Relaxed structures: Hf2S

The amount of Zr in strained Hf2S was varied, by putting it in place of one Hf atom in cells of 24 and 6 atoms. In each cell the atoms and the lattice normal to the strained plane relaxed.

Hf2S (P63/mmc), under -0.8% of biaxial strain in the (0001) plane, relaxed in PBE (VASP):
{"group": "P6_3/mmc", "cell": {"a": 3.359, "c": 11.846}, "sites": [["Hf", "4f", "1/3", "2/3", 0.1006], ["S", "2b", 0, 0, 0.25]]}

Zr substituting for Hf in Hf2S (P63/mmc), under -0.8% of biaxial strain in the (0001) plane, 6.25% Zr, relaxed in PBE (VASP):
{"group": "P3m1", "cell": {"a": 6.718, "c": 11.863}, "sites": [["Hf", "1a", 0, 0, 0.6008], ["Hf", "1b", "1/3", "2/3", 0.1006], ["Hf", "1b", "1/3", "2/3", 0.3996], ["Hf", "3d", 0.0001, 0.5, 0.8995], ["Hf", "3d", 0.3332, 0.1666, 0.3995], ["Hf", "3d", 0.3337, 0.1668, 0.1012], ["Hf", "3d", 0.5001, 0.0001, 0.6002], ["S", "1c", "2/3", "1/3", 0.2503], ["S", "1c", "2/3", "1/3", 0.7501], ["S", "3d", 0.1668, 0.3337, 0.2503], ["S", "3d", 0.1676, 0.3351, 0.7492], ["Zr", "1a", 0, 0, 0.8985]]}

Zr substituting for Hf in Hf2S (P63/mmc), under -0.8% of biaxial strain in the (0001) plane, 25% Zr, relaxed in PBE (VASP):
6
Lattice="-1.6794 2.9088 0 -1.6794 -2.9088 0 0 0 11.9168" pbc="T T T"
Hf -1.679 -0.97 1.224
S 0 0 2.996
Hf -1.679 -0.97 4.765
Hf -1.679 0.97 7.149
S 0 0 8.91
Zr -1.679 0.97 10.707
